Relaxed structures: CaBe2Ge2

Films of CaBe2Ge2 with (100) faces were cut to different thicknesses. Each has the bulk's composition, and bare surfaces. The in-plane lattice was held at the bulk's, and all atoms relaxed.

The (100) surface of CaBe2Ge2 (P4/nmm), 4.0 Å film, relaxed in PBE (GPAW):
10
Lattice="4.0406 0 0 0 9.8912 0 0 0 15.0171" pbc="T T F"
Ge 0 0.011 6.318
Be 2.02 1.231 6.549
Ge 2.02 3.504 6.51
Ca 2.02 7.657 6.476
Be 0 4.724 7.007
Be 2.02 5.168 8.011
Ca 0 2.235 8.541
Ge 0 6.387 8.507
Be 0 8.661 8.468
Ge 2.02 9.88 8.699

The (100) surface of CaBe2Ge2 (P4/nmm), 6.1 Å film, relaxed in PBE (GPAW):
15
Lattice="4.0406 0 0 0 9.8912 0 0 0 17.0341" pbc="T T F"
Ge 0 9.879 6.283
Be 2.02 1.318 6.449
Ge 2.02 3.677 6.429
Ca 2.02 7.505 6.505
Be 0 4.747 6.864
Ge 2.02 0.064 8.517
Ca 0 2.336 8.517
Be 2.02 4.914 8.517
Ge 0 6.374 8.517
Be 0 8.698 8.517
Be 0 4.747 10.17
Ca 2.02 7.505 10.529
Be 2.02 1.318 10.585
Ge 2.02 3.677 10.605
Ge 0 9.879 10.751
